Relaxed structures from a DFT study of Ta on Be's site in BeO (P63mc)

They can include metastable forms and reference structures, such as a clean host or a free molecule. Learned potentials proposed many of the starting structures, and made any amorphous part.

A periodic cell (Be51O52Ta, charge +3), relaxed in r2SCAN:
104
Lattice="6.7271 6.991 0 -2.6908 9.3213 0 4.0363 2.3303 8.741" pbc="T T T"
Be 1.465 4.011 0.042
Be 5.305 6.054 0.04
Be 0.016 6.212 0.002
Be 2.684 6.231 0.004
Be -1.289 8.376 0.04
Be 1.332 8.53 0.004
Be 3.861 8.58 0.038
Be 0.179 10.892 0.044
Be 2.71 10.889 0.009
Be 5.277 11.023 0.041
Be 1.347 13.18 0.003
Be 4.016 13.215 0.008
O 0.001 6.215 1.645
O -1.342 8.538 1.646
O 1.344 8.541 1.648
O 4.03 8.55 1.645
O 5.385 10.889 1.648
O 1.351 3.892 1.656
O 4.03 3.877 1.663
O 2.69 6.217 1.654
O 5.371 6.209 1.653
O 6.724 8.544 1.685
O 0.012 10.867 1.658
O 2.705 10.873 1.656
O 4.03 13.217 1.655
Be 2.695 3.103 2.196
Be 4.012 5.43 2.189
Be 1.343 5.469 2.201
Be 0.021 7.751 2.206
Be 2.669 7.765 2.202
Be 1.377 10.078 2.2
Be 4.037 10.107 2.211
Be 2.7 12.423 2.178
Be 5.382 12.46 2.202
Be 4.038 14.751 2.207
Be 5.27 7.712 2.257
Be -1.242 10.03 2.255
Be 6.724 10.222 2.255
O 1.347 5.441 3.833
O 0.001 7.767 3.839
O 2.689 7.772 3.833
O 5.383 7.767 3.836
O 8.076 7.762 3.836
O 1.347 10.098 3.832
O 4.04 10.094 3.836
O 6.724 10.107 3.835
O 5.382 12.43 3.833
O 4.038 14.76 3.833
O 2.694 3.109 3.859
O 4.036 5.428 3.859
O 2.686 12.429 3.857
Be 4.039 3.881 4.215
Be 4.059 13.213 4.35
Be 1.327 3.906 4.361
Be 2.67 6.235 4.351
Be 5.405 6.219 4.359
Be 1.341 8.543 4.369
Be 4.028 8.545 4.378
Be 6.731 8.55 4.375
Be 2.694 10.848 4.35
Be 0.006 10.851 4.36
Be 5.367 10.884 4.379
Be 6.726 13.21 4.368
Be 5.388 15.52 4.375
O 2.677 6.236 6.003
O 5.406 6.225 6.002
O 4.039 8.538 6.019
O 6.732 8.549 6.015
O 9.408 8.521 6.003
O 1.336 8.554 6.021
O 2.689 10.849 6.003
O 5.374 10.88 6.021
O 8.05 10.891 6.004
O 4.059 13.21 6.003
O 6.738 13.209 6.02
O 5.38 15.526 6.018
O 4.033 3.883 6.279
Be 2.575 3.044 6.392
Be 4.038 5.566 6.39
Be 2.8 12.363 6.387
Be 8.05 7.738 6.544
Be 2.677 7.803 6.541
Be 5.393 7.792 6.544
Be 1.338 10.085 6.536
Be 4.052 10.076 6.541
Be 6.698 10.096 6.541
Be 5.416 12.427 6.543
Be 8.066 12.446 6.535
Be 4.055 14.758 6.536
Be 6.727 14.758 6.549
O 6.705 5.405 8.216
O 4.039 5.697 8.161
O 8.036 7.719 8.209
O 2.666 7.822 8.204
O 5.402 7.795 8.205
O 9.197 9.975 8.161
O 4.053 10.065 8.199
O 6.687 10.098 8.2
O 2.917 12.3 8.162
O 5.441 12.422 8.208
O 8.111 12.421 8.215
O 6.729 14.759 8.213
O 8.058 17.128 8.218
Ta 4.041 3.886 8.542

A periodic cell (Be51O52Ta, charge +1, atomic moments summing to 1.6 μB), relaxed in r2SCAN:
104
Lattice="6.7271 6.991 0 -2.6908 9.3213 0 4.0363 2.3303 8.741" pbc="T T T"
Be 1.405 3.996 0.021
Be 5.288 6.108 0.022
Be 0.013 6.209 0
Be 2.689 6.23 0.003
Be -1.274 8.438 0.018
Be 1.333 8.536 0.001
Be 3.907 8.538 0.018
Be 0.138 10.849 0.022
Be 2.732 10.881 0.008
Be 5.337 11.007 0.019
Be 1.33 13.168 0.009
Be 4.011 13.236 0.008
O 0.002 6.212 1.649
O -1.342 8.541 1.645
O 1.341 8.545 1.649
O 4.032 8.546 1.646
O 5.386 10.887 1.646
O 1.351 3.888 1.653
O 4.03 3.874 1.661
O 2.696 6.217 1.657
O 5.368 6.21 1.653
O 0.008 10.87 1.653
O 2.705 10.879 1.655
O 4.027 13.215 1.655
O 6.726 8.545 1.832
Be 2.693 3.103 2.199
Be 1.345 5.449 2.191
Be 4.025 5.428 2.2
Be 0.007 7.762 2.195
Be 2.683 7.769 2.192
Be 5.353 7.755 2.235
Be -1.321 10.079 2.234
Be 1.359 10.091 2.189
Be 4.044 10.101 2.191
Be 6.726 10.129 2.234
Be 2.689 12.43 2.193
Be 5.383 12.442 2.191
Be 4.034 14.762 2.189
O 1.344 5.443 3.826
O 0.001 7.766 3.836
O 2.688 7.774 3.83
O 1.349 10.093 3.824
O 4.042 10.097 3.829
O 5.384 12.431 3.828
O 4.04 14.762 3.825
O 2.694 3.108 3.858
O 4.033 5.427 3.859
O 5.37 7.764 3.858
O 8.082 7.756 3.858
O 6.724 10.112 3.857
O 2.686 12.432 3.856
Be 2.693 10.857 4.349
Be 4.053 13.214 4.349
Be 1.333 3.9 4.361
Be 4.036 3.881 4.369
Be 2.676 6.228 4.351
Be 5.396 6.216 4.359
Be 1.342 8.545 4.368
Be 4.031 8.546 4.374
Be 6.729 8.547 4.374
Be 0.005 10.857 4.36
Be 5.375 10.883 4.375
Be 6.729 13.208 4.367
Be 5.385 15.526 4.376
O 2.671 6.244 5.99
O 5.41 6.232 5.996
O 4.038 8.537 6.02
O 9.407 8.514 5.995
O 1.334 8.555 6.019
O 6.735 8.553 6.022
O 2.694 10.842 5.989
O 5.369 10.88 6.021
O 8.044 10.893 5.997
O 4.07 13.21 5.989
O 6.741 13.21 6.018
O 5.378 15.52 6.024
O 4.036 3.884 6.144
Be 4.038 5.581 6.471
Be 2.674 7.799 6.549
Be 9.293 10.028 6.472
Be 1.338 10.099 6.542
Be 4.045 10.076 6.549
Be 6.701 10.103 6.549
Be 2.816 12.356 6.467
Be 5.416 12.43 6.549
Be 8.078 12.438 6.542
Be 4.041 14.75 6.543
Be 8.055 7.738 6.551
Be 5.397 7.789 6.55
Be 6.727 14.759 6.554
O 4.04 5.808 8.116
O 9.094 9.912 8.117
O 3.016 12.243 8.113
O 6.696 5.397 8.213
O 8.024 7.692 8.209
O 2.649 7.845 8.206
O 5.415 7.816 8.205
O 4.062 10.046 8.2
O 6.666 10.101 8.202
O 5.472 12.427 8.207
O 8.124 12.418 8.21
O 6.727 14.759 8.213
O 8.056 17.139 8.212
Ta 4.033 3.878 8.509

A periodic cell (Be51O52Ta, charge -1), relaxed in r2SCAN:
104
Lattice="6.7271 6.991 0 -2.6908 9.3213 0 4.0363 2.3303 8.741" pbc="T T T"
Be 5.305 6.142 0.02
Be 0.018 6.21 0.005
Be 2.715 6.251 0.005
Be -1.298 8.473 0.002
Be 3.964 8.53 0.017
Be 0.072 10.83 0.007
Be 2.72 10.872 0.005
Be 1.317 13.164 0.008
Be 3.998 13.259 0.002
Be 1.405 4.03 0.08
Be 5.323 11.04 0.08
O -1.352 8.545 1.644
O 0.003 10.865 1.644
O 1.376 3.922 1.698
O 4.036 3.874 1.66
O 0.005 6.222 1.662
O 2.709 6.23 1.667
O 5.369 6.213 1.661
O 1.339 8.546 1.655
O 4.024 8.554 1.657
O 2.691 10.875 1.65
O 5.348 10.923 1.7
O 4.025 13.227 1.652
O 6.712 8.609 1.769
Be 2.689 3.098 2.197
Be 4.036 5.43 2.215
Be 1.359 5.464 2.212
Be -0.005 7.778 2.193
Be 2.692 7.775 2.197
Be 5.395 7.795 2.176
Be -1.379 10.124 2.164
Be 1.342 10.095 2.187
Be 4.035 10.102 2.198
Be 6.722 10.127 2.202
Be 2.696 12.425 2.186
Be 5.381 12.46 2.208
Be 4.025 14.775 2.188
O 2.668 3.079 3.817
O 1.356 5.457 3.843
O -0.006 7.766 3.84
O 2.693 7.776 3.837
O 5.37 7.761 3.838
O 8.061 7.751 3.828
O 1.345 10.086 3.822
O 4.053 10.082 3.832
O 6.72 10.115 3.85
O 2.723 12.402 3.804
O 5.397 12.438 3.839
O 4.031 14.765 3.828
O 4.035 5.404 3.861
Be 4.05 13.211 4.345
Be 4.043 3.812 4.383
Be 1.339 3.891 4.354
Be 2.706 6.217 4.386
Be 5.369 6.211 4.386
Be 1.339 8.54 4.373
Be 4.045 8.534 4.381
Be 6.724 8.544 4.359
Be -0.016 10.848 4.367
Be 2.7 10.843 4.353
Be 5.387 10.879 4.378
Be 6.741 13.207 4.393
Be 5.369 15.533 4.382
O 4.068 3.532 5.912
O 2.686 6.277 6.006
O 5.396 6.253 6.012
O 1.324 8.545 6.015
O 4.05 8.528 6.03
O 6.739 8.557 6.018
O 2.732 10.763 5.972
O 5.375 10.874 6.024
O 8.05 10.886 5.974
O 4.081 13.19 5.964
O 6.759 13.2 6.034
O 5.351 15.494 6.028
O 6.683 17.778 5.987
Be 2.792 12.337 6.446
Be 2.623 3.076 6.498
Be 1.329 10.103 6.525
Be 6.727 10.108 6.545
Be 5.417 12.428 6.546
Be 8.055 7.724 6.553
Be 2.671 7.803 6.559
Be 5.407 7.785 6.559
Be 4.053 10.061 6.562
Be 8.159 12.406 6.57
Be 3.968 14.715 6.563
Be 6.714 14.748 6.551
Be 4.027 5.63 6.718
O 9.07 9.871 8.121
O 3.031 12.198 8.059
Ta 4.048 3.983 8.216
O 6.682 5.4 8.229
O 8.027 7.681 8.217
O 2.621 7.885 8.214
O 5.452 7.858 8.215
O 4.067 10.042 8.217
O 6.68 10.123 8.203
O 5.46 12.43 8.204
O 8.121 12.438 8.231
O 6.716 14.756 8.213
O 8.048 17.129 8.195
O 4.032 5.986 8.305
Be 5.374 10.869 8.738

A periodic cell (Be51O52Ta, charge -1, atomic moments summing to 1.4 μB), relaxed in r2SCAN:
104
Lattice="6.7271 6.991 0 -2.6908 9.3213 0 4.0363 2.3303 8.741" pbc="T T T"
Be 5.338 6.134 0.005
Be 0.022 6.2 0.004
Be 2.747 6.27 0.008
Be 2.688 10.876 0.002
Be 1.326 13.166 0.012
Be 3.983 13.25 0.006
Be 1.438 4.055 0.088
Be 5.298 11.052 0.082
O -1.354 8.533 1.645
O 1.343 8.538 1.649
O 4.039 8.551 1.643
O -0.002 10.859 1.643
O 1.385 3.928 1.707
O 4.036 3.872 1.67
O 0.006 6.212 1.663
O 2.72 6.232 1.673
O 5.374 6.213 1.661
O 2.687 10.871 1.654
O 5.348 10.924 1.701
O 4.017 13.221 1.664
O 6.726 8.604 1.75
Be 2.693 3.092 2.2
Be 4.042 5.426 2.221
Be 1.365 5.468 2.216
Be -0.004 7.769 2.184
Be 2.704 7.778 2.188
Be 5.401 7.794 2.172
Be -1.376 10.11 2.163
Be 1.34 10.087 2.174
Be 4.038 10.096 2.188
Be 6.726 10.125 2.197
Be 2.688 12.421 2.198
Be 5.375 12.457 2.211
Be 4.024 14.77 2.191
O 2.676 3.074 3.833
O 8.06 7.739 3.822
O -0.006 7.76 3.834
O 2.698 7.773 3.833
O 5.374 7.762 3.836
O 1.343 10.077 3.813
O 4.05 10.08 3.828
O 6.724 10.121 3.85
O 2.706 12.397 3.83
O 5.391 12.436 3.846
O 4.025 14.752 3.834
O 4.038 5.403 3.883
O 1.358 5.455 3.85
Be 6.73 8.547 4.35
Be -0.017 10.828 4.346
Be 2.697 10.829 4.35
Be 4.036 3.812 4.427
Be 1.344 3.89 4.358
Be 2.705 6.221 4.391
Be 5.376 6.216 4.387
Be 1.339 8.532 4.362
Be 4.047 8.534 4.377
Be 5.383 10.876 4.375
Be 4.038 13.2 4.359
Be 6.735 13.205 4.387
Be 5.367 15.52 4.374
O 4.038 3.506 5.989
O 2.677 6.295 6.013
O 5.412 6.284 6.014
O 1.314 8.535 6.003
O 4.056 8.525 6.03
O 6.752 8.566 6.008
O 2.727 10.739 5.972
O 5.381 10.869 6.025
O 8.068 10.882 5.983
O 4.051 13.179 5.984
O 6.741 13.192 6.026
O 5.349 15.483 6.02
O 6.674 17.74 5.967
Be 9.329 9.958 6.463
Be 1.325 10.074 6.528
Be 2.776 12.276 6.463
Be 8.046 7.703 6.556
Be 2.657 7.821 6.566
Be 5.431 7.813 6.569
Be 4.06 10.053 6.566
Be 6.738 10.114 6.553
Be 5.4 12.423 6.556
Be 8.136 12.425 6.564
Be 3.975 14.722 6.564
Be 6.709 14.739 6.553
Be 4.04 5.788 6.733
O 9.147 9.839 8.077
O 2.956 12.159 8.075
Ta 4.037 4.127 8.202
O 6.706 5.42 8.219
O 8.041 7.681 8.216
O 2.599 7.905 8.212
O 5.49 7.891 8.217
O 4.077 10.032 8.214
O 6.719 10.141 8.205
O 5.424 12.428 8.205
O 8.08 12.47 8.211
O 6.707 14.754 8.211
O 8.043 17.092 8.188
O 4.041 6.126 8.305
Be 2.717 10.779 8.736
Be 5.383 10.867 8.734
Be 8.081 10.875 8.727
Be 4.045 13.156 8.732

A periodic cell (Be51O52Ta, charge -3), relaxed in r2SCAN:
104
Lattice="6.7271 6.991 0 -2.6908 9.3213 0 4.0363 2.3303 8.741" pbc="T T T"
Be 1.379 3.991 0.043
Be 5.3 6.135 0.044
Be 0.112 10.828 0.048
Be -1.279 8.454 0.07
Be 3.92 8.533 0.066
Be 5.351 10.995 0.068
O 4.041 3.877 1.634
O 2.685 6.25 1.617
O 2.696 10.854 1.626
O 4.055 13.211 1.627
O 1.369 3.925 1.684
O 0.008 6.206 1.658
O 5.399 6.187 1.687
O -1.341 8.492 1.726
O 1.323 8.543 1.659
O 3.994 8.569 1.723
O 0.035 10.863 1.688
O 5.347 10.905 1.725
O 6.735 8.55 1.898
Be 2.661 3.083 2.135
Be 4.029 5.478 2.122
Be 2.733 12.403 2.103
Be 1.357 5.454 2.197
Be 0.002 7.754 2.23
Be 2.671 7.784 2.211
Be 5.384 7.775 2.21
Be -1.348 10.083 2.219
Be 1.354 10.093 2.201
Be 4.032 10.105 2.223
Be 6.726 10.105 2.212
Be 5.389 12.441 2.215
Be 4.034 14.745 2.215
O 2.623 3.062 3.708
O 4.017 5.512 3.692
O 2.766 12.385 3.679
O 1.357 5.451 3.824
O 2.671 7.792 3.842
O 1.355 10.099 3.827
O 5.409 12.44 3.845
O 4.026 14.742 3.84
O 8.078 7.727 3.87
O 0.009 7.76 3.868
O 5.354 7.767 3.864
O 4.046 10.097 3.852
O 6.716 10.124 3.865
Be 4.037 3.879 3.973
Be 1.354 3.882 4.365
Be 2.699 6.226 4.368
Be 5.359 6.208 4.366
Be 4.027 8.547 4.393
Be 6.725 8.542 4.359
Be 1.34 8.566 4.424
Be -0.009 10.873 4.368
Be 2.697 10.888 4.366
Be 5.387 10.885 4.394
Be 4.034 13.189 4.37
Be 6.755 13.2 4.424
Be 5.366 15.512 4.424
O 4.055 3.884 5.417
O 5.38 6.233 5.967
O 2.698 6.258 5.963
O 6.723 8.544 6.015
O 9.383 8.528 5.965
O 1.336 8.574 6.041
O 4.033 8.552 6.028
O 2.714 10.865 5.964
O 5.382 10.874 6.028
O 8.057 10.864 5.963
O 4.071 13.174 5.966
O 6.762 13.197 6.042
O 5.361 15.502 6.045
Be 2.961 3.264 6.437
Be 4.046 5.128 6.45
Be 5.373 7.741 6.536
Be 2.677 7.768 6.543
Be 8.078 7.754 6.532
Be 4.015 10.121 6.549
Be 6.758 10.104 6.538
Be 5.393 12.438 6.541
Be 2.428 12.578 6.458
Be 6.732 14.756 6.545
Be 1.337 10.318 6.598
Be 8.271 12.328 6.599
Be 3.87 14.646 6.591
O 6.707 5.399 8.249
O 8.029 7.682 8.202
O 2.642 7.847 8.206
O 5.431 7.826 8.192
O 4.055 10.022 8.21
O 6.645 10.125 8.198
O 5.475 12.428 8.202
O 6.732 14.754 8.215
O 8.057 17.124 8.246
Ta 4.029 3.884 8.317
O 8.117 12.427 8.252
O 4.032 5.886 8.379
O 9.012 9.879 8.38
O 3.069 12.194 8.373
Be 4.051 8.517 8.726
Be 6.735 8.58 8.704
Be 5.345 10.873 8.727
Be 6.772 13.192 8.718
Be 5.359 15.495 8.713
Be 8.06 15.578 8.719

A periodic cell (Be51O52Ta, charge -2, atomic moments summing to 0.7 μB), relaxed in r2SCAN:
104
Lattice="6.7271 6.991 0 -2.6908 9.3213 0 4.0363 2.3303 8.741" pbc="T T T"
Be 1.36 3.981 0.031
Be 5.299 6.156 0.03
Be -1.278 8.435 0.079
Be 3.918 8.541 0.051
Be 0.133 10.842 0.06
Be 5.339 10.991 0.054
O 4.037 3.881 1.633
O 2.681 6.243 1.619
O 2.704 10.859 1.629
O 4.048 13.211 1.633
O 1.353 3.913 1.666
O 0.008 6.204 1.658
O 5.396 6.205 1.666
O -1.334 8.488 1.729
O 1.329 8.542 1.661
O 4.008 8.562 1.705
O 0.047 10.863 1.695
O 5.36 10.895 1.706
O 6.747 8.545 1.914
Be 2.661 3.086 2.136
Be 4.03 5.479 2.119
Be 2.722 12.409 2.119
Be 1.355 5.447 2.195
Be 0.009 7.749 2.231
Be 2.677 7.777 2.208
Be 5.389 7.775 2.221
Be -1.333 10.077 2.236
Be 1.365 10.091 2.205
Be 4.038 10.102 2.216
Be 6.732 10.103 2.229
Be 5.388 12.437 2.208
Be 4.034 14.748 2.209
O 2.624 3.064 3.715
O 4.026 5.513 3.697
O 2.74 12.397 3.708
O 1.358 5.444 3.83
O 2.677 7.781 3.847
O 1.358 10.093 3.832
O 4.048 10.098 3.849
O 5.402 12.436 3.841
O 4.026 14.748 3.839
O 8.088 7.727 3.882
O 0.012 7.758 3.871
O 5.357 7.767 3.872
O 6.723 10.127 3.881
Be 4.019 3.892 4.005
Be 1.362 3.883 4.381
Be 2.703 6.215 4.374
Be 5.366 6.211 4.357
Be 4.027 8.548 4.393
Be 6.728 8.544 4.362
Be 1.348 8.557 4.412
Be -0.001 10.87 4.359
Be 2.699 10.883 4.362
Be 5.385 10.884 4.395
Be 4.032 13.193 4.361
Be 6.747 13.198 4.401
Be 5.372 15.511 4.412
O 3.982 3.923 5.462
O 2.697 6.228 5.994
O 5.385 6.225 5.977
O 4.031 8.547 6.03
O 6.727 8.547 6.018
O 9.401 8.53 5.977
O 1.34 8.57 6.043
O 2.705 10.873 5.969
O 5.382 10.876 6.032
O 8.081 10.877 6
O 4.051 13.182 5.968
O 6.749 13.202 6.034
O 5.36 15.506 6.045
Be 2.92 3.141 6.45
Be 2.421 12.58 6.409
Be 4.121 5.223 6.459
Be 5.376 7.753 6.54
Be 8.072 7.761 6.538
Be 6.758 10.107 6.548
Be 5.371 12.432 6.543
Be 2.686 7.758 6.554
Be 4.016 10.12 6.551
Be 1.353 10.223 6.574
Be 8.144 12.398 6.552
Be 3.938 14.676 6.574
Be 6.727 14.764 6.551
O 6.703 5.402 8.241
O 8.032 7.696 8.2
O 2.64 7.845 8.211
O 5.42 7.815 8.193
O 4.055 10.026 8.211
O 6.65 10.118 8.203
O 5.472 12.428 8.201
O 8.108 12.43 8.227
O 6.728 14.76 8.21
O 8.057 17.128 8.237
Ta 4.081 3.862 8.34
O 4.006 5.848 8.295
O 9.041 9.922 8.297
O 3.067 12.2 8.408
Be 4.047 8.521 8.731
Be 6.725 8.574 8.711
Be 5.351 10.87 8.734
Be 6.769 13.198 8.724
Be 5.358 15.505 8.723
Be 8.054 15.579 8.73

A periodic cell (Be51O52Ta, atomic moments summing to 0.7 μB), relaxed in r2SCAN:
104
Lattice="6.7271 6.991 0 -2.6908 9.3213 0 4.0363 2.3303 8.741" pbc="T T T"
Be 5.3 6.145 0.02
Be 0.013 6.212 0.004
Be 2.702 6.242 0.003
Be -1.288 8.473 0.015
Be 3.923 8.541 0.008
Be 0.125 10.849 0.008
Be 2.733 10.883 0.007
Be 1.327 13.174 0.011
Be 4.006 13.255 0.006
Be 1.396 4.017 0.059
Be 5.342 11.025 0.058
O -1.342 8.545 1.648
O 4.031 8.551 1.645
O 0.006 10.87 1.643
O 1.366 3.911 1.684
O 4.034 3.876 1.662
O 0.004 6.218 1.658
O 2.702 6.228 1.66
O 5.366 6.218 1.655
O 1.342 8.546 1.652
O 2.7 10.88 1.655
O 5.365 10.91 1.681
O 4.026 13.228 1.655
O 6.723 8.591 1.788
Be 2.691 3.103 2.197
Be 4.03 5.433 2.205
Be 1.355 5.459 2.204
Be 0.003 7.77 2.195
Be 2.691 7.772 2.197
Be 5.386 7.779 2.205
Be -1.36 10.105 2.196
Be 1.351 10.093 2.183
Be 4.042 10.102 2.194
Be 6.724 10.128 2.213
Be 2.693 12.432 2.19
Be 5.381 12.453 2.201
Be 4.03 14.776 2.187
O 2.685 3.092 3.838
O 1.351 5.45 3.839
O -0.001 7.766 3.838
O 2.692 7.766 3.84
O 8.072 7.751 3.84
O 1.347 10.086 3.818
O 4.044 10.087 3.831
O 2.7 12.417 3.833
O 5.39 12.436 3.836
O 4.034 14.763 3.827
O 4.035 5.419 3.853
O 5.37 7.756 3.853
O 6.72 10.117 3.857
Be -0.005 10.847 4.348
Be 2.695 10.848 4.344
Be 4.051 13.213 4.346
Be 1.333 3.895 4.354
Be 4.036 3.856 4.38
Be 2.697 6.212 4.383
Be 5.378 6.206 4.382
Be 1.344 8.539 4.371
Be 4.038 8.536 4.38
Be 6.725 8.546 4.361
Be 5.377 10.879 4.374
Be 6.735 13.209 4.377
Be 5.377 15.528 4.375
O 4.038 3.749 6.013
O 2.691 6.222 6.022
O 5.394 6.213 6.023
O 1.337 8.541 6.017
O 4.042 8.526 6.028
O 6.732 8.546 6.016
O 2.704 10.811 5.977
O 5.369 10.875 6.022
O 8.042 10.886 5.982
O 4.075 13.203 5.975
O 6.747 13.205 6.024
O 5.37 15.511 6.025
O 6.704 17.805 5.98
Be 9.307 10.012 6.448
Be 2.802 12.34 6.443
Be 1.337 10.095 6.535
Be 6.707 10.099 6.547
Be 5.414 12.427 6.548
Be 4.04 5.538 6.644
Be 8.053 7.731 6.553
Be 2.68 7.782 6.564
Be 5.396 7.772 6.564
Be 4.045 10.067 6.556
Be 8.099 12.425 6.555
Be 4.02 14.736 6.555
Be 6.725 14.754 6.554
O 9.071 9.913 8.084
O 3.041 12.241 8.076
O 6.698 5.405 8.223
O 4.038 5.916 8.249
O 8.032 7.693 8.212
O 5.434 7.842 8.213
O 2.632 7.871 8.214
O 4.058 10.048 8.208
O 6.665 10.114 8.202
O 5.477 12.432 8.206
O 8.121 12.43 8.221
O 6.725 14.764 8.213
O 8.051 17.148 8.198
Ta 4.028 3.875 8.345
Be 5.367 10.869 8.739

A periodic cell (Be51O52Ta, atomic moments summing to 2.2 μB), relaxed in r2SCAN:
104
Lattice="6.7271 6.991 0 -2.6908 9.3213 0 4.0363 2.3303 8.741" pbc="T T T"
Be 1.422 3.975 0.013
Be 5.306 6.104 0.017
Be -1.335 8.536 0.008
Be 3.876 8.536 0.008
Be 1.296 8.554 0.001
Be 0.117 10.883 0.017
Be 2.742 10.88 0.006
Be 5.408 10.95 0.009
Be 1.346 13.162 0.01
Be 4.033 13.213 0.004
O 4.023 8.547 1.645
O 1.37 3.9 1.664
O 4.042 3.871 1.669
O 0.007 6.216 1.651
O 2.703 6.223 1.657
O 5.36 6.193 1.666
O -1.338 8.543 1.658
O 1.339 8.55 1.655
O 0.024 10.879 1.665
O 2.715 10.88 1.658
O 5.396 10.89 1.654
O 4.037 13.21 1.658
O 6.757 8.569 1.847
Be 2.699 3.105 2.201
Be 4.027 5.424 2.205
Be 1.353 5.453 2.184
Be 0.003 7.768 2.188
Be 2.685 7.771 2.192
Be 5.386 7.766 2.2
Be -1.323 10.091 2.217
Be 1.364 10.097 2.187
Be 4.055 10.101 2.187
Be 6.741 10.128 2.221
Be 2.698 12.43 2.198
Be 5.39 12.44 2.187
Be 4.039 14.765 2.182
O 1.349 5.452 3.825
O 0.006 7.767 3.835
O 2.694 7.771 3.834
O 1.359 10.092 3.826
O 4.044 10.098 3.832
O 5.387 12.435 3.831
O 4.043 14.763 3.824
O 2.693 3.106 3.861
O 4.035 5.424 3.864
O 5.37 7.763 3.851
O 8.086 7.753 3.855
O 6.722 10.121 3.858
O 2.687 12.433 3.86
Be 1.327 3.905 4.351
Be 4.032 3.878 4.394
Be 2.687 6.224 4.364
Be 5.396 6.218 4.362
Be 1.349 8.542 4.368
Be 4.039 8.544 4.376
Be 6.731 8.548 4.362
Be 0.007 10.847 4.351
Be 2.697 10.864 4.362
Be 5.375 10.886 4.377
Be 4.051 13.217 4.356
Be 6.732 13.211 4.368
Be 5.388 15.527 4.373
O 2.687 6.235 6.002
O 5.419 6.231 5.993
O 1.347 8.543 6.012
O 4.041 8.542 6.024
O 6.737 8.555 6.019
O 2.689 10.857 6.001
O 5.357 10.887 6.022
O 8.021 10.901 5.973
O 4.067 13.219 5.986
O 6.742 13.211 6.016
O 5.388 15.517 6.018
O 6.715 17.813 5.973
O 4.01 3.873 6.135
Be 9.254 10.005 6.439
Be 4.059 5.558 6.527
Be 1.339 10.093 6.545
Be 2.797 12.384 6.524
Be 8.084 12.436 6.544
Be 8.057 7.732 6.556
Be 2.686 7.787 6.56
Be 5.399 7.786 6.56
Be 4.03 10.088 6.566
Be 6.686 10.108 6.552
Be 5.407 12.438 6.559
Be 4.049 14.754 6.553
Be 6.736 14.757 6.556
O 8.947 9.838 8.029
O 4.124 5.796 8.129
O 3.036 12.333 8.126
O 6.742 5.423 8.209
O 8.026 7.666 8.212
O 2.669 7.818 8.207
O 5.424 7.833 8.208
O 4.022 10.069 8.209
O 6.615 10.115 8.203
O 5.477 12.44 8.212
O 8.12 12.42 8.201
O 6.742 14.749 8.211
O 8.049 17.076 8.191
Ta 3.856 3.783 8.493
Be 4.047 8.55 8.737
Be 6.732 8.564 8.739

A periodic cell (Be51O52Ta, charge +2, atomic moments summing to 0.8 μB), relaxed in r2SCAN:
104
Lattice="6.7271 6.991 0 -2.6908 9.3213 0 4.0363 2.3303 8.741" pbc="T T T"
Be 1.429 3.991 0.031
Be 5.289 6.062 0.039
Be 0.015 6.211 0.004
Be 2.682 6.227 0.007
Be -1.282 8.432 0.029
Be 1.324 8.54 0.005
Be 3.86 8.566 0.036
Be 0.155 10.88 0.035
Be 2.728 10.889 0.009
Be 5.334 10.998 0.026
Be 1.339 13.17 0.011
Be 4.023 13.226 0.009
O 0.003 6.215 1.649
O -1.342 8.544 1.646
O 5.388 10.885 1.645
O 1.353 3.884 1.658
O 4.033 3.875 1.667
O 2.694 6.216 1.658
O 5.365 6.207 1.658
O 1.341 8.547 1.65
O 4.026 8.547 1.651
O 6.724 8.541 1.733
O 0.009 10.873 1.66
O 2.705 10.88 1.655
O 4.032 13.215 1.653
Be 2.695 3.104 2.202
Be 4.016 5.426 2.203
Be 1.345 5.453 2.193
Be 5.324 7.74 2.246
Be 0.012 7.76 2.199
Be 2.672 7.766 2.2
Be -1.304 10.066 2.233
Be 1.365 10.089 2.194
Be 4.04 10.106 2.198
Be 6.723 10.148 2.228
Be 2.697 12.429 2.191
Be 5.387 12.447 2.194
Be 4.038 14.756 2.196
O 1.345 5.443 3.829
O 0.002 7.768 3.837
O 2.69 7.772 3.835
O 5.374 7.765 3.844
O 8.078 7.761 3.842
O 1.35 10.094 3.829
O 4.043 10.097 3.831
O 6.725 10.106 3.84
O 5.387 12.431 3.829
O 4.043 14.764 3.827
O 2.698 3.11 3.869
O 4.036 5.426 3.866
O 2.687 12.433 3.863
Be 4.041 3.882 4.308
Be 2.695 10.855 4.349
Be 4.06 13.216 4.348
Be 1.326 3.904 4.352
Be 2.675 6.229 4.354
Be 5.402 6.218 4.361
Be 1.343 8.544 4.369
Be 4.03 8.547 4.376
Be 6.729 8.549 4.371
Be 0.005 10.849 4.353
Be 5.375 10.883 4.372
Be 6.729 13.211 4.367
Be 5.389 15.527 4.375
O 2.678 6.238 6
O 5.411 6.229 5.998
O 4.04 8.539 6.02
O 9.406 8.517 5.997
O 1.341 8.557 6.022
O 6.733 8.553 6.017
O 2.694 10.852 5.999
O 5.371 10.881 6.019
O 8.044 10.89 5.996
O 4.07 13.213 5.993
O 6.742 13.212 6.02
O 5.384 15.525 6.021
O 4.034 3.882 6.225
Be 9.295 10.031 6.403
Be 2.817 12.362 6.444
Be 4.042 5.58 6.456
Be 8.051 7.738 6.546
Be 2.679 7.8 6.547
Be 5.396 7.789 6.547
Be 1.341 10.096 6.537
Be 4.048 10.078 6.545
Be 6.695 10.1 6.544
Be 5.419 12.43 6.547
Be 8.073 12.442 6.537
Be 4.053 14.757 6.541
Be 6.733 14.761 6.553
O 4.069 5.716 8.136
O 9.106 9.93 8.148
O 2.966 12.316 8.137
O 6.715 5.41 8.213
O 8.027 7.7 8.209
O 2.664 7.826 8.205
O 5.407 7.803 8.204
O 4.049 10.063 8.2
O 6.663 10.1 8.202
O 5.46 12.43 8.208
O 8.126 12.414 8.21
O 6.736 14.763 8.214
O 8.056 17.149 8.212
Ta 3.971 3.83 8.488
